Relaxed structures from a DFT study of Ga on B's site in BN (F-43m)

They can include metastable forms and reference structures, such as a clean host or a free molecule. Learned potentials proposed many of the starting structures, and made any amorphous part.

A periodic cell (B63GaN64), relaxed in r2SCAN:
128
Lattice="-7.2194 0 7.2194 0 7.2194 7.2194 -7.2194 7.2194 0" pbc="T T T"
B -3.611 1.805 1.806
B -5.414 3.608 1.806
B -1.805 3.611 1.806
B -3.608 5.413 1.806
N -2.707 2.706 2.706
N -4.512 4.511 2.706
N -6.319 6.318 2.709
N -8.12 8.12 2.709
B -5.414 1.805 3.609
B -3.61 3.609 3.611
B -9.027 5.411 3.619
B -5.414 5.414 3.612
B -1.805 5.414 3.609
B -7.219 7.219 3.613
B -3.61 7.221 3.61
B -9.025 9.024 3.612
B -5.411 9.027 3.619
N -4.512 2.707 4.511
N -6.316 4.512 4.512
N -2.707 4.511 4.511
N -8.122 6.316 4.513
N -4.513 6.316 4.512
N -9.926 8.122 4.512
N -6.316 8.122 4.513
N -8.122 9.926 4.512
B -9.028 3.618 5.412
B -5.414 3.611 5.415
B -10.82 5.41 5.412
B -7.218 5.414 5.416
B -3.611 5.414 5.415
B -9.024 7.22 5.415
B -5.415 7.218 5.416
B -10.828 9.024 5.415
B -7.22 9.023 5.416
B -3.618 9.027 5.412
B -9.024 10.827 5.415
B -5.411 10.82 5.412
N -6.319 2.709 6.318
N -8.122 4.513 6.316
N -4.513 4.512 6.315
N -9.925 6.316 6.316
N -6.317 6.317 6.316
N -2.71 6.318 6.318
N -11.729 8.119 6.318
N -8.121 8.121 6.316
N -4.514 8.122 6.316
N -9.926 9.925 6.315
N -6.316 9.924 6.316
N -8.12 11.728 6.318
B -7.219 3.611 7.22
B -9.024 5.414 7.221
B -5.415 5.414 7.219
B -10.827 7.219 7.22
B -7.219 7.219 7.22
B -3.612 7.219 7.22
B -9.024 9.023 7.219
B -5.415 9.023 7.221
B -12.599 9.059 7.24
B -10.829 10.829 7.223
B -7.219 10.826 7.22
B -9.059 12.598 7.24
N -8.12 2.709 8.119
N -9.926 4.512 8.122
N -6.317 4.513 8.121
N -11.729 6.318 8.119
N -8.121 6.317 8.12
N -4.514 6.316 8.121
N -9.925 8.121 8.121
N -6.317 8.121 8.12
N -2.71 8.12 8.119
N -11.71 9.948 8.123
N -8.122 9.924 8.121
N -4.513 9.926 8.121
N -9.948 11.709 8.123
N -6.319 11.728 8.119
N -13.408 8.25 8.251
N -8.25 13.406 8.251
B -5.411 3.618 9.028
B -7.22 5.414 9.025
B -3.619 5.411 9.029
B -9.024 7.218 9.025
B -5.415 7.22 9.025
B -10.82 9.027 9.028
B -7.218 9.023 9.025
B -9.027 10.82 9.028
B -12.599 7.238 9.06
B -14.419 9.058 9.059
B -7.239 12.599 9.059
B -9.058 14.418 9.06
N -8.122 4.512 9.925
N -9.926 6.315 9.925
N -6.317 6.316 9.924
N -11.709 8.123 9.947
N -8.122 8.122 9.924
N -4.513 8.122 9.925
N -13.534 9.948 9.948
N -9.927 9.926 9.926
N -6.316 9.925 9.925
N -11.731 11.73 9.926
N -8.124 11.709 9.948
N -9.948 13.533 9.947
B -5.411 5.411 10.821
B -7.219 7.219 10.828
B -9.027 9.027 10.821
B -14.436 10.828 10.83
B -10.829 10.828 10.83
B -7.222 10.829 10.83
B -10.829 14.435 10.83
N -8.12 6.318 11.728
N -9.949 8.123 11.708
N -6.319 8.12 11.728
N -11.731 9.926 11.73
N -8.124 9.948 11.708
N -13.534 11.709 11.708
N -9.927 11.73 11.73
N -11.71 13.533 11.709
B -9.059 7.24 12.6
B -7.24 9.059 12.6
B -14.418 12.598 12.6
B -12.599 14.417 12.6
N -8.252 8.252 13.406
N -13.406 13.404 13.406
N -9.949 9.948 13.533
N -11.709 11.709 13.533
Ga -7.219 7.219 14.436
B -9.058 9.058 14.419
B -10.829 10.829 14.437
B -12.6 12.599 14.419

A periodic cell (B139GaN140), relaxed in r2SCAN:
280
Lattice="0 -10.829 -7.2194 10.829 7.2194 0 7.2194 0 10.829" pbc="T T T"
N 2.738 -8.091 -6.313
N 1.032 -9.797 -6.187
N 9.797 -4.641 -6.187
B 3.624 -9.018 -5.407
B 1.813 -7.205 -5.408
B 5.415 -7.22 -5.412
B 7.206 -5.422 -5.407
B 8.987 -3.631 -5.376
B 10.851 -1.766 -5.377
N 2.738 -9.922 -4.481
N 0.907 -8.091 -4.482
N 4.517 -8.119 -4.507
N 2.713 -6.312 -4.51
N 6.313 -6.321 -4.507
N 4.515 -4.511 -4.514
N 8.092 -4.516 -4.482
N 6.316 -2.706 -4.512
N 9.928 -2.708 -4.508
B 1.811 -9.017 -3.596
B 3.613 -7.216 -3.607
B 7.218 -7.223 -3.605
B 1.807 -5.414 -3.611
B 5.413 -5.415 -3.608
B 9.017 -5.421 -3.595
B 3.614 -3.611 -3.614
B 7.207 -3.61 -3.597
B 10.829 -3.61 -3.607
B 5.419 -1.804 -3.612
B 9.023 -1.804 -3.608
B 10.829 0.014 -3.597
N 2.71 -8.116 -2.702
N 6.318 -8.123 -2.705
N 4.513 -6.316 -2.706
N 8.118 -6.321 -2.701
N 2.712 -4.516 -2.711
N 6.311 -4.513 -2.7
N 9.925 -4.513 -2.704
N 4.518 -2.711 -2.712
N 8.12 -2.705 -2.703
N 11.73 -2.705 -2.705
N 6.319 -0.902 -2.708
N 9.924 -0.899 -2.703
N 8.121 0.902 -2.708
N 11.732 0.91 -2.7
B 3.609 -9.022 -1.805
B 5.414 -7.218 -1.807
B 3.611 -5.416 -1.805
B 7.219 -5.412 -1.803
B 10.828 -5.416 -1.803
B 1.812 -3.623 -1.812
B 5.417 -3.61 -1.803
B 9.023 -3.609 -1.803
B 12.631 -3.609 -1.806
B 3.625 -1.812 -1.812
B 7.219 -1.803 -1.803
B 10.827 -1.803 -1.804
B 5.417 -0.001 -1.806
B 9.023 0.002 -1.803
B 12.633 0.004 -1.802
B 7.219 1.803 -1.806
B 10.828 1.807 -1.803
N 1.033 -1.032 -1.032
N 4.508 -8.117 -0.907
N 8.123 -8.121 -0.903
N 2.706 -6.314 -0.902
N 6.316 -6.31 -0.909
N 9.927 -6.318 -0.9
N 4.519 -4.518 -0.903
N 8.122 -4.51 -0.901
N 11.729 -4.512 -0.903
N 2.738 -2.737 -0.907
N 6.318 -2.707 -0.9
N 9.926 -2.707 -0.902
N 13.528 -2.705 -0.909
N 4.516 -0.904 -0.903
N 8.121 -0.902 -0.901
N 11.728 -0.9 -0.903
N 6.316 0.9 -0.902
N 9.925 0.904 -0.9
N 8.119 2.703 -0.904
N 11.732 2.706 -0.902
N 9.927 4.509 -0.901
B 5.407 -9.017 -0.013
B 3.606 -7.215 -0.002
B 7.219 -7.206 -0.012
B 5.417 -5.413 -0.001
B 9.025 -5.413 0
B 12.631 -5.415 -0.001
B 3.623 -3.622 -0.001
B 7.221 -3.608 0.001
B 10.828 -3.609 0
B 14.425 -3.609 -0.013
B 1.843 -1.842 -0.021
B 5.416 -1.806 0.001
B 9.024 -1.805 0
B 12.628 -1.803 -0.003
Ga 0.001 0.001 0
B 3.613 0 0
B 7.219 -0.001 0.001
B 10.826 0.001 0.001
B 5.413 1.802 0
B 9.022 1.804 0.001
B 12.633 1.806 0.001
B 7.206 3.596 0.001
B 10.829 3.608 0
B 8.986 5.376 0.022
N 6.312 -8.091 0.872
N 4.508 -6.311 0.899
N 8.124 -6.313 0.901
N 11.731 -6.317 0.902
N 2.708 -4.513 0.904
N 6.319 -4.511 0.903
N 9.927 -4.51 0.902
N 13.532 -4.513 0.899
N 4.516 -2.709 0.905
N 8.123 -2.706 0.903
N 11.73 -2.706 0.901
N 15.31 -2.702 0.871
N 2.711 -0.901 0.902
N 6.317 -0.903 0.903
N 9.925 -0.902 0.903
N 13.528 -0.897 0.898
N 4.514 0.901 0.904
N 8.121 0.901 0.903
N 11.728 0.904 0.902
N 6.31 2.699 0.904
N 9.924 2.704 0.904
N 8.091 4.481 0.908
N 11.73 4.509 0.902
B 7.198 -8.986 1.767
B 5.407 -7.204 1.798
B 9.025 -7.217 1.804
B 3.607 -5.41 1.805
B 7.22 -5.413 1.804
B 10.831 -5.412 1.803
B 5.417 -3.61 1.806
B 9.024 -3.609 1.804
B 12.633 -3.609 1.802
B 16.205 -3.587 1.767
B 3.612 -1.805 1.806
B 7.22 -1.805 1.805
B 10.828 -1.804 1.804
B 14.423 -1.796 1.797
B 1.843 0.022 1.843
B 5.415 -0.002 1.807
B 9.023 -0.001 1.806
B 12.628 0.004 1.803
B 7.217 1.799 1.807
B 10.827 1.804 1.807
B 9.016 3.594 1.813
B 12.633 3.609 1.806
B 10.807 5.376 1.843
N 6.187 -9.796 2.577
N 8.121 -8.118 2.708
N 6.316 -6.313 2.706
N 9.93 -6.313 2.705
N 4.511 -4.51 2.708
N 8.122 -4.512 2.707
N 11.733 -4.51 2.706
N 15.338 -4.511 2.708
N 6.319 -2.708 2.708
N 9.927 -2.707 2.706
N 13.533 -2.705 2.705
N 4.516 -0.905 2.71
N 8.122 -0.904 2.707
N 11.73 -0.901 2.706
N 15.31 -0.871 2.702
N 6.317 0.899 2.71
N 9.925 0.901 2.708
N 13.528 0.91 2.706
N 8.117 2.699 2.713
N 11.73 2.705 2.71
N 9.921 4.481 2.739
N 13.535 4.514 2.707
N 11.73 6.318 2.711
B 9.063 -8.986 3.631
B 7.22 -7.216 3.609
B 10.843 -7.206 3.61
B 5.413 -5.413 3.609
B 9.026 -5.413 3.607
B 12.636 -5.413 3.608
B 7.22 -3.61 3.609
B 10.83 -3.609 3.607
B 14.437 -3.609 3.609
B 5.417 -1.806 3.611
B 9.025 -1.806 3.608
B 12.633 -1.803 3.607
B 16.205 -1.766 3.588
B 3.623 0 3.623
B 7.22 -0.003 3.611
B 10.829 0 3.609
B 14.425 0.014 3.608
B 5.418 1.804 3.614
B 9.023 1.799 3.614
B 12.632 1.807 3.611
B 10.828 3.596 3.624
B 14.437 3.611 3.61
B 12.633 5.414 3.613
N 8.124 -6.315 4.511
N 11.739 -6.31 4.512
N 6.317 -4.513 4.51
N 9.929 -4.512 4.509
N 13.535 -4.512 4.512
N 4.512 -2.708 4.511
N 8.123 -2.708 4.51
N 11.733 -2.708 4.508
N 15.338 -2.708 4.51
N 6.319 -0.904 4.513
N 9.928 -0.904 4.51
N 13.534 -0.9 4.511
N 17.147 -0.899 4.511
N 4.519 0.903 4.52
N 8.121 0.899 4.514
N 11.731 0.902 4.512
N 15.339 0.908 4.513
N 9.925 2.699 4.52
N 13.535 2.71 4.513
N 11.732 4.51 4.517
N 13.537 6.315 4.515
B 7.22 -5.416 5.411
B 10.833 -5.411 5.414
B 5.414 -3.61 5.412
B 9.027 -3.612 5.409
B 12.635 -3.608 5.413
B 7.22 -1.807 5.413
B 10.833 -1.806 5.408
B 14.438 -1.804 5.414
B 5.416 -0.001 5.417
B 9.026 -0.002 5.414
B 12.636 0.001 5.412
B 16.243 0.003 5.414
B 7.221 1.804 5.416
B 10.83 1.803 5.417
B 14.438 1.808 5.415
B 9.025 3.607 5.418
B 12.634 3.609 5.418
B 14.438 5.412 5.415
N 8.124 -4.519 6.308
N 6.316 -2.71 6.312
N 9.932 -2.712 6.308
N 8.124 -0.905 6.314
N 11.739 -0.904 6.309
N 15.342 -0.902 6.316
N 6.317 0.903 6.316
N 9.929 0.902 6.315
N 13.539 0.904 6.316
N 17.144 0.906 6.318
N 11.732 2.707 6.319
N 15.341 2.709 6.317
N 13.537 4.512 6.319
N 15.339 6.315 6.315
B 7.221 -3.623 7.205
B 9.033 -1.813 7.204
B 7.22 -0.001 7.217
B 10.844 -0.001 7.206
B 14.44 0 7.218
B 9.025 1.804 7.219
B 12.637 1.805 7.219
B 16.242 1.806 7.219
B 10.829 3.608 7.22
B 14.44 3.611 7.22
B 16.244 5.414 7.217
N 8.127 -2.738 8.09
N 6.318 -0.901 8.119
N 9.958 -0.908 8.091
N 8.121 0.901 8.119
N 11.736 0.903 8.12
N 9.927 2.706 8.123
N 13.538 2.708 8.121
N 17.144 2.705 8.12
N 15.342 4.514 8.123
B 7.242 -1.843 8.986
B 9.063 -0.022 8.986
B 10.832 1.804 9.024
B 12.634 3.609 9.022
B 16.243 3.608 9.024
B 14.437 5.415 9.023
N 9.93 0.901 9.928
N 11.735 2.708 9.925
N 13.534 4.511 9.925

A periodic cell (B63GaN64), relaxed in HSE06:
128
Lattice="-7.2194 0 7.2194 0 7.2194 7.2194 -7.2194 7.2194 0" pbc="T T T"
B -3.611 1.805 1.806
B -5.414 3.607 1.806
B -1.805 3.611 1.806
B -3.608 5.414 1.806
N -2.707 2.706 2.706
N -4.512 4.512 2.706
N -6.319 6.318 2.709
N -8.12 8.119 2.709
B -5.414 1.804 3.609
B -3.61 3.609 3.611
B -9.028 5.41 3.619
B -5.414 5.414 3.612
B -1.805 5.414 3.609
B -7.219 7.219 3.613
B -3.61 7.222 3.61
B -9.024 9.024 3.612
B -5.411 9.027 3.619
B -7.216 10.828 3.61
N -4.512 2.706 4.511
N -6.316 4.512 4.511
N -2.707 4.512 4.511
N -8.122 6.316 4.513
N -4.512 6.316 4.511
N -9.926 8.122 4.511
N -6.316 8.122 4.513
N -8.122 9.926 4.511
B -9.028 3.617 5.412
B -5.414 3.611 5.415
B -10.821 5.41 5.412
B -7.219 5.414 5.416
B -3.611 5.414 5.415
B -9.024 7.22 5.416
B -5.415 7.218 5.416
B -10.827 9.024 5.415
B -7.22 9.023 5.416
B -3.618 9.027 5.412
B -9.024 10.827 5.415
B -5.411 10.82 5.412
N -6.319 2.709 6.318
N -8.122 4.513 6.315
N -4.512 4.512 6.315
N -9.925 6.316 6.316
N -6.317 6.317 6.316
N -2.709 6.318 6.318
N -11.729 8.119 6.318
N -8.121 8.121 6.316
N -4.514 8.122 6.315
N -9.926 9.926 6.315
N -6.316 9.924 6.315
N -8.12 11.728 6.318
B -7.219 3.611 7.22
B -9.024 5.414 7.221
B -5.415 5.414 7.22
B -10.827 7.219 7.22
B -7.219 7.219 7.22
B -3.612 7.219 7.22
Ga 0 7.219 7.218
B -9.024 9.023 7.219
B -5.415 9.023 7.221
B -12.599 9.058 7.241
B -10.829 10.828 7.223
B -7.219 10.826 7.22
B -9.059 12.598 7.241
N -8.12 2.709 8.119
N -9.926 4.512 8.122
N -6.316 4.513 8.121
N -11.729 6.318 8.119
N -8.121 6.317 8.12
N -4.514 6.316 8.121
N -9.925 8.122 8.121
N -6.317 8.121 8.12
N -2.71 8.12 8.119
N -11.71 9.948 8.123
N -8.122 9.924 8.121
N -4.512 9.926 8.121
N -9.948 11.709 8.123
N -6.319 11.728 8.119
N -13.41 8.248 8.248
N -8.248 13.409 8.248
B -5.411 3.617 9.029
B -7.22 5.414 9.025
B -3.618 5.41 9.029
B -9.024 7.218 9.025
B -5.415 7.22 9.025
B -10.821 9.027 9.029
B -7.218 9.023 9.025
B -9.028 10.82 9.029
B -12.6 7.239 9.06
B -14.418 9.058 9.059
B -7.24 12.599 9.059
B -9.058 14.418 9.06
N -8.122 4.512 9.925
N -9.926 6.316 9.925
N -6.316 6.316 9.924
N -11.71 8.123 9.947
N -8.122 8.122 9.924
N -4.512 8.122 9.925
N -13.534 9.948 9.947
N -9.927 9.926 9.926
N -6.316 9.926 9.925
N -11.731 11.731 9.926
N -8.123 11.709 9.947
N -9.948 13.534 9.947
B -5.411 5.41 10.822
B -7.219 7.219 10.828
B -9.028 9.027 10.822
B -10.829 10.828 10.83
B -7.222 10.829 10.83
B -10.829 14.435 10.83
N -8.12 6.318 11.728
N -9.948 8.123 11.709
N -6.319 8.12 11.728
N -11.731 9.926 11.73
N -8.124 9.948 11.709
N -13.534 11.709 11.709
N -9.927 11.731 11.73
N -11.71 13.534 11.709
B -9.059 7.24 12.6
B -7.24 9.059 12.6
B -14.417 12.598 12.6
B -12.599 14.417 12.6
N -8.25 8.25 13.408
N -13.408 13.407 13.408
N -9.949 9.948 13.533
N -11.709 11.709 13.533
B -9.058 9.058 14.419
B -10.829 10.828 14.437
B -12.6 12.599 14.419

A periodic cell (B63GaN64), relaxed in DD-RSH-CAM:
128
Lattice="-7.2194 0 7.2194 0 7.2194 7.2194 -7.2194 7.2194 0" pbc="T T T"
B -3.611 1.804 1.806
B -5.414 3.607 1.806
B -1.805 3.611 1.806
B -3.608 5.414 1.806
N -2.707 2.706 2.706
N -4.512 4.512 2.706
N -6.319 6.318 2.709
N -8.12 8.119 2.709
B -5.414 1.804 3.609
B -3.61 3.609 3.611
B -9.028 5.41 3.619
B -5.414 5.414 3.612
B -1.805 5.414 3.609
B -7.219 7.219 3.613
B -9.024 9.024 3.612
B -5.411 9.027 3.619
N -4.512 2.706 4.511
N -6.316 4.512 4.511
N -2.707 4.512 4.511
N -8.122 6.316 4.513
N -4.512 6.316 4.511
N -9.926 8.122 4.511
N -6.316 8.122 4.513
N -8.122 9.926 4.511
B -9.028 3.617 5.412
B -5.414 3.611 5.415
B -10.821 5.41 5.412
B -7.218 5.414 5.416
B -3.611 5.414 5.415
B -9.024 7.22 5.416
B -5.415 7.218 5.416
B -10.827 9.024 5.415
B -7.22 9.023 5.416
B -3.618 9.027 5.412
B -9.024 10.827 5.415
B -5.411 10.82 5.412
N -6.319 2.709 6.318
N -8.122 4.513 6.315
N -4.512 4.512 6.315
N -9.925 6.316 6.315
N -6.317 6.317 6.316
N -2.709 6.318 6.318
N -11.729 8.119 6.318
N -8.121 8.121 6.316
N -4.514 8.122 6.315
N -9.926 9.926 6.315
N -6.316 9.924 6.315
N -8.12 11.728 6.318
B -7.219 3.612 7.22
B -9.024 5.414 7.221
B -5.415 5.414 7.22
B -10.827 7.219 7.22
B -7.219 7.219 7.22
B -3.612 7.219 7.22
Ga 0 7.219 7.218
B -9.024 9.023 7.219
B -5.415 9.023 7.221
B -12.599 9.059 7.242
B -10.829 10.829 7.224
B -7.219 10.826 7.22
B -9.059 12.598 7.242
N -8.12 2.709 8.119
N -9.926 4.512 8.121
N -6.316 4.513 8.121
N -11.729 6.318 8.119
N -8.121 6.317 8.12
N -4.514 6.316 8.121
N -9.925 8.122 8.121
N -6.317 8.121 8.12
N -2.709 8.119 8.119
N -11.71 9.948 8.122
N -8.122 9.924 8.121
N -4.512 9.926 8.121
N -9.948 11.709 8.122
N -6.319 11.728 8.119
N -13.41 8.248 8.249
N -8.248 13.409 8.249
B -5.411 3.617 9.029
B -7.22 5.414 9.025
B -3.618 5.41 9.029
B -9.024 7.218 9.025
B -5.415 7.22 9.025
B -10.821 9.027 9.029
B -7.218 9.023 9.025
B -9.028 10.82 9.029
B -12.599 7.24 9.06
B -14.417 9.058 9.059
B -7.241 12.599 9.06
B -9.058 14.417 9.06
N -8.122 4.512 9.925
N -9.926 6.316 9.925
N -6.316 6.316 9.924
N -11.709 8.123 9.947
N -8.122 8.122 9.924
N -4.512 8.122 9.925
N -13.535 9.948 9.947
N -9.927 9.926 9.926
N -6.316 9.926 9.925
N -11.731 11.731 9.926
N -8.123 11.709 9.947
N -9.948 13.534 9.947
B -5.411 5.41 10.822
B -10.829 7.222 10.83
B -7.219 7.219 10.828
B -9.028 9.027 10.822
B -14.435 10.828 10.83
B -10.829 10.828 10.83
B -7.223 10.829 10.83
B -10.829 14.435 10.83
N -8.12 6.318 11.728
N -9.948 8.123 11.709
N -6.319 8.119 11.728
N -11.731 9.926 11.73
N -8.123 9.948 11.709
N -13.534 11.709 11.709
N -9.927 11.731 11.73
N -11.71 13.534 11.709
B -9.059 7.241 12.6
B -7.242 9.059 12.6
B -14.416 12.598 12.6
B -12.599 14.416 12.6
N -8.25 8.25 13.408
N -13.408 13.407 13.408
N -9.949 9.948 13.534
N -11.709 11.709 13.533
B -9.058 9.058 14.418
B -10.829 10.829 14.436
B -12.599 12.599 14.418
